Crystal record: Ir4SiGe (Pmc21)

Ir4SiGe was modelled from Ir2Si (Pnma) by making a 1 + 1 superlattice of Si and Ge (010) planes.

r2SCAN: meta-GGA DFT (VASP), gave the structure
PBEsol: plane-wave DFT (GPAW), relaxed for itself
PET-OMat-S: machine-learned potential, relaxed for itself
optB86b-vdW: plane-wave DFT (VASP), at the r2SCAN geometry

Computing times, on virtual CPUs of a shared Intel Xeon server
Method | k-points | One run
r2SCAN (VASP) | 8×6×4 | not given
r2SCAN (GPAW) | 8×6×4 | 6.5 min on 8 CPUs
PBEsol (GPAW) | 8×6×4 | 3.3 min on 6 CPUs
optB86b-vdW (VASP) | 8×6×4 | not given
MS1 (VASP) | 8×6×4 | not given
PET-OMat-S | n/a | under 1 s on 1 CPU
One run is the wall time to compute the 12-atom cell from scratch, at fixed geometry with those k-points, plus any analysis of its bands, orbitals and charges, which differs between methods.

The density of states is a broadened average over interpolated bands, and can be 20% or more from the value at the Fermi level itself.

The crystal is orthorhombic (Pmc21). Its primitive cell in extended XYZ format, in Å:
12
Lattice="0 0 -4.0277 0 -5.3524 0 -7.7525 0 0" pbc="T T T"
Ge -4.675 -1.571 -3.021
Ge -6.953 -4.247 -3.021
Si -3.101 -3.776 -1.007
Si -0.775 -1.1 -1.007
Ir -2.301 -2.549 -3.021
Ir -5.426 -2.836 -1.007
Ir -6.203 -0.16 -1.007
Ir -1.575 -5.225 -3.021
Ir -7.243 -1.806 -3.021
Ir -0.641 -3.52 -1.007
Ir -3.236 -0.844 -1.007
Ir -4.386 -4.482 -3.021

Property | r2SCAN | PBEsol | PET-OMat-S | optB86b-vdW
Formation energy (eV/atom) | −0.298 | −0.302 | −0.283 | n/a
Volume per atom (Å³) | 13.93 | 13.74 | 14.20 | n/a
Bulk modulus (GPa) | n/a | n/a | 252 | n/a
Density of states within 0.4 eV of E_F (states/eV per atom) | 0.48 | 0.52 | n/a | 0.53

It has no band gap in r2SCAN, and the states at the Fermi level are mainly Ir d.

At 0 K, PET-OMat-S finds no imaginary vibration in a supercell of 48 atoms.